Relaxed structures: Ba3HfTi2O9

One point defect at a time was put into Ba3HfTi2O9: O vacancy (site 1 of 6); Ti vacancy (site 1 of 2); Ba vacancy (site 1 of 3). The perfect cell has 30 atoms. Its lattice was held, and the atoms relaxed.

A neutral O vacancy (site 1 of 6) in Ba3HfTi2O9 (Cm), 30-atom cell, spin-polarized, relaxed in PBEsol (VASP):
29
Lattice="0 -5.7106 0 -4.9528 2.8553 -0.0608 0.1933 0 -14.0055" pbc="T T T"
O -3.71 1.428 -13.054
Ba -1.233 -2.855 -13.023
O -1.233 0.001 -13.023
Ti -2.824 0.137 -11.789
O -2.136 -1.393 -10.801
O -4.512 -0.021 -10.829
O -2.083 -4.272 -10.729
Ba -4.555 -2.833 -10.711
Hf -1.254 -2.804 -9.481
O -2.96 -2.828 -8.355
O -0.431 -1.356 -8.351
O -0.441 -4.28 -8.324
Ba -2.938 0.022 -8.292
Ti -4.605 -2.834 -7.179
O -3.805 -1.427 -6.051
O -3.805 1.427 -6.051
Ba -1.33 -2.855 -6.021
O -1.328 0 -6.021
Ti -3.009 -0.02 -4.923
Ba -4.675 -2.877 -3.81
O -2.228 -4.354 -3.69
O -2.217 -1.431 -3.718
O -4.652 -0.028 -3.747
Hf -1.407 -2.905 -2.56
Ba -3.057 -0.021 -1.391
O -3.099 -2.834 -1.273
O -0.576 -1.437 -1.313
O -0.522 -4.315 -1.239
Ti -4.79 2.72 -0.314

A neutral Ba vacancy (site 1 of 3) in Ba3HfTi2O9 (Cm), 30-atom cell, spin-polarized, relaxed in PBEsol (VASP):
29
Lattice="0 -5.7106 0 -4.9528 2.8553 -0.0608 0.1933 0 -14.0055" pbc="T T T"
O -3.716 -1.439 -13.062
O -3.716 1.439 -13.062
Ba -1.236 -2.855 -13.028
O -1.213 0 -13.034
Ti -2.909 0 -11.739
O -2.096 -4.291 -10.783
O -2.096 -1.419 -10.783
O -4.558 0 -10.811
Ba -4.571 -2.855 -10.692
Hf -1.286 -2.855 -9.454
O -0.448 -4.328 -8.295
O -3.002 -2.855 -8.327
O -0.448 -1.383 -8.295
Ti -4.611 -2.855 -7.304
Ba -1.328 -2.855 -6.074
O -3.817 -1.443 -6.012
O -1.317 0 -5.98
O -3.817 1.443 -6.012
Ti -2.993 0 -5.046
O -4.626 0 -3.774
O -2.209 -4.318 -3.745
Ba -4.664 -2.855 -3.747
O -2.209 -1.392 -3.745
Hf -1.379 -2.855 -2.546
O -0.549 -4.318 -1.309
O -3.084 -2.855 -1.34
O -0.549 -1.393 -1.309
Ba -3.047 0 -1.336
Ti -4.717 -2.855 -0.147
